Relaxed structures: Ag6GaSn

Biaxial strain was applied to Ag6GaSn in the (001) plane. Positive strain is tensile. Indices refer to the conventional cell of the ordered crystal (Pmm2). The atoms and the rest of the lattice relaxed, so that the only stress is the imposed one.

Ag6GaSn (Pmm2), -1.5% biaxial strain in the (001) plane, relaxed in PBEsol (VASP):
{"group": "Pmm2", "cell": {"a": 4.613, "b": 5.762, "c": 5.143}, "sites": [["Ag", "1b", 0, 0.5, 0.3447], ["Ag", "1c", 0.5, 0, 0.6684], ["Ag", "2g", 0, 0.2573, 0.834], ["Ag", "2h", 0.5, 0.2545, 0.1589], ["Ga", "1d", 0.5, 0.5, 0.6707], ["Sn", "1a", 0, 0, 0.3304]]}

Ag6GaSn (Pmm2), +1.5% biaxial strain in the (001) plane, relaxed in PBEsol (VASP):
{"group": "Pmm2", "cell": {"a": 4.753, "b": 5.938, "c": 4.964}, "sites": [["Ag", "1b", 0, 0.5, 0.3367], ["Ag", "1c", 0.5, 0, 0.6734], ["Ag", "2g", 0, 0.2579, 0.8307], ["Ag", "2h", 0.5, 0.2579, 0.1651], ["Ga", "1d", 0.5, 0.5, 0.6727], ["Sn", "1a", 0, 0, 0.3255]]}

Ag6GaSn (Pmm2), +3% biaxial strain in the (001) plane, relaxed in PBEsol (VASP):
{"group": "Pmm2", "cell": {"a": 4.824, "b": 6.026, "c": 4.883}, "sites": [["Ag", "1b", 0, 0.5, 0.3327], ["Ag", "1c", 0.5, 0, 0.6761], ["Ag", "2g", 0, 0.2581, 0.8282], ["Ag", "2h", 0.5, 0.2598, 0.1685], ["Ga", "1d", 0.5, 0.5, 0.6754], ["Sn", "1a", 0, 0, 0.3223]]}

Ag6GaSn (Pmm2), +3% biaxial strain in the (001) plane, other dimensions held, relaxed in PBEsol (VASP):
{"group": "Pmm2", "cell": {"a": 4.824, "b": 6.026, "c": 5.046}, "sites": [["Ag", "1b", 0, 0.5, 0.3363], ["Ag", "1c", 0.5, 0, 0.6742], ["Ag", "2g", 0, 0.2585, 0.8315], ["Ag", "2h", 0.5, 0.2584, 0.1639], ["Ga", "1d", 0.5, 0.5, 0.6722], ["Sn", "1a", 0, 0, 0.3265]]}
